AlGeP (R3m)

AlGeP was built from AlSiP (R3m) by replacing Si by Ge.

Method
Structure relaxed by r2SCAN in the program VASP. Also run on that structure: the hybrid HSE06 (VASP). Relaxed separately: PBEsol (Quantum ESPRESSO).

Computing times, on virtual CPUs of a shared Intel Xeon server
Method | k-points | One run
r2SCAN (VASP) | 10×10×10 | not given
PBEsol (Quantum ESPRESSO) | 10×10×10 | 2.1 min on 4 CPUs
revTPSS (VASP) | 10×10×10 | not given
SCAN+rVV10 (VASP) | 10×10×10 | not given
HSE06 (VASP) | 6×6×6 | not given
RS-DDH (VASP) | 6×6×6 | not given
One run is the wall time to compute the 6-atom cell from scratch, at fixed geometry with those k-points, plus any analysis of its bands, orbitals and charges, which differs between methods. One run of RS-DDH (VASP) leaves out the run for its permittivity.

The formation energy's elemental references include orthorhombic P. The hardness isn't simulated, but is estimated as 0.151 times the shear modulus, by Teter's empirical rule. In tests on known covalent crystals, that was typically within 20% of the measured hardness, and at times 50% off. It leaves out the hardening of real samples by alloying, dopants and other defects.

Structure
data_AlGeP
_symmetry_space_group_name_H-M 'R3m'
_symmetry_Int_Tables_number 160
_cell_length_a 3.91
_cell_length_b 3.91
_cell_length_c 28.994
_cell_angle_alpha 90
_cell_angle_beta 90
_cell_angle_gamma 120
loop_
_atom_site_label
_atom_site_fract_x
_atom_site_fract_y
_atom_site_fract_z
Al1 0 0 0.0016
Al2 0 0 0.4439
Ge1 0 0 0.2188
Ge2 0 0 0.9153
P1 0 0 0.1374
P2 0 0 0.3622

Properties
Property | r2SCAN | HSE06 | PBEsol
Band gap (eV) | 0.83 | 1.18 | 0.49
Formation energy (eV/atom) | −0.430 | n/a | −0.326
Volume per atom (Å³) | 21.33 | n/a | 21.26
Bulk modulus (GPa) | n/a | n/a | 79
Vickers hardness estimate (GPa) | n/a | n/a | 7.0

In r2SCAN the gap is indirect; the valence edge is mainly Ge p. The machine-learned potential SevenNet-0 disagrees on the Vickers hardness estimate, giving 4.1 GPa.

Stability
At 0 K, r2SCAN finds no imaginary vibration at the zone centre.